Relaxed structures: Al3InPAs3

In Al3InPAs3, one Al atom in 12 (next to 4 As) was replaced by Zn, Ga or Pb. All runs used one cell of 32 atoms, in which the atoms and the lattice relaxed.

Zn substituting for Al (next to 4 As) in Al3InPAs3 (Pm), 1 in 12, relaxed in PBEsol:
32
Lattice="-6.6807 0 -6.9512 6.6865 0 -6.9567 6.6836 -8.0199 -0.0027" pbc="T T T"
In 6.601 -7.987 -12.755
P 4.054 -4.017 -12.744
Al 3.359 -6.015 -11.583
Al 3.381 -2.006 -11.608
As 0.923 -2 -11.492
As 4.207 -6.015 -9.266
As -2.463 -1.997 -9.262
As 4.22 -2.013 -9.265
Zn 6.626 -6.015 -9.238
Al 0.003 -1.989 -9.247
As 7.601 -7.999 -8.237
As 0.892 -4.011 -8.203
As 7.601 -4.031 -8.237
Al 3.36 -8 -8.102
Al 3.36 -4.029 -8.102
Al 3.367 -0.009 -8.085
In 6.596 -3.994 -5.86
In -0.088 -0.016 -5.857
P 10.734 -8.013 -5.792
In -0.086 -4.043 -5.799
P 4.051 -4.006 -5.807
P -2.633 -0.004 -5.804
Al 3.369 -6.015 -4.665
Al 3.378 -2.004 -4.655
As 7.582 -6.015 -4.571
As 0.93 -6.015 -4.482
As 0.92 -2.01 -4.538
As 4.21 -6.015 -2.314
Al 6.671 -6.015 -2.325
Al 0 -2.021 -2.293
As 7.573 -8.019 -1.252
Al 3.364 -4.001 -1.131

Ga substituting for Al (next to 4 As) in Al3InPAs3 (Pm), 1 in 12, relaxed in PBEsol:
32
Lattice="-6.6438 0 -6.9839 6.647 0 -6.9869 6.6454 -8.058 -0.0015" pbc="T T T"
P 4.017 -4.028 -12.812
In -0.082 -0.001 -12.818
Al 3.352 -6.044 -11.668
Al 3.349 -2.014 -11.666
As 0.902 -2.015 -11.549
As 4.187 -6.044 -9.314
Ga 6.652 -6.044 -9.309
As -2.46 -2.015 -9.311
Al 0.009 -2.012 -9.306
As 4.185 -2.014 -9.313
As 7.528 -8.054 -8.24
As 0.888 -4.027 -8.24
As 7.528 -4.033 -8.24
Al 9.995 -8.056 -8.131
Al 3.354 -4.028 -8.127
Al -3.292 -0.001 -8.126
P 4.016 -8.057 -5.824
In 6.563 -8.056 -5.833
In -0.083 -4.028 -5.833
P 4.016 -4.03 -5.824
In 6.563 -4.031 -5.833
P 4.015 -0.001 -5.827
Al 3.347 -6.044 -4.678
Al 3.347 -2.015 -4.681
As 0.896 -6.044 -4.566
As 7.548 -6.044 -4.561
As 0.9 -2.014 -4.564
As 4.185 -6.044 -2.327
Al 6.655 -6.044 -2.318
Al 0.008 -2.017 -2.32
As 0.886 -0.002 -1.255
Al 3.348 -4.031 -1.144

Pb substituting for Al (next to 4 As) in Al3InPAs3 (Pm), 1 in 12, relaxed in PBEsol:
32
Lattice="-6.7192 0 -7.0285 6.7076 0 -7.0173 6.7134 -8.1309 0.0056" pbc="T T T"
P 4.058 -4.07 -12.852
In -0.106 -0.034 -12.911
Al 3.307 -6.098 -11.755
Al 3.374 -2.034 -11.726
As 0.915 -2.005 -11.594
As 3.943 -6.098 -9.353
As 4.235 -2.061 -9.37
As -2.479 -2.005 -9.376
Al -0.006 -2.05 -9.367
Pb 6.722 -6.098 -9.321
As 0.841 -4.066 -8.31
Al 3.306 -4.034 -8.154
As 1.012 -0.225 -8.15
Al -3.408 -0.032 -8.159
Al 3.455 -0.036 -8.152
As 7.725 -3.841 -8.145
In -0.1 -4.032 -5.888
P 4.062 -4.045 -5.863
P -2.652 -0.02 -5.869
P 10.777 -8.126 -5.823
In 6.612 -4.022 -5.816
In -0.102 -0.043 -5.822
As 1.003 -6.098 -4.824
Al 3.44 -6.098 -4.735
Al 3.38 -2.031 -4.704
As 7.568 -6.098 -4.617
As 0.921 -2.06 -4.571
As 4.213 -6.098 -2.335
Al 6.711 -6.098 -2.339
Al 0 -2.015 -2.344
As 0.847 0 -1.287
Al 3.461 -4.029 -1.129
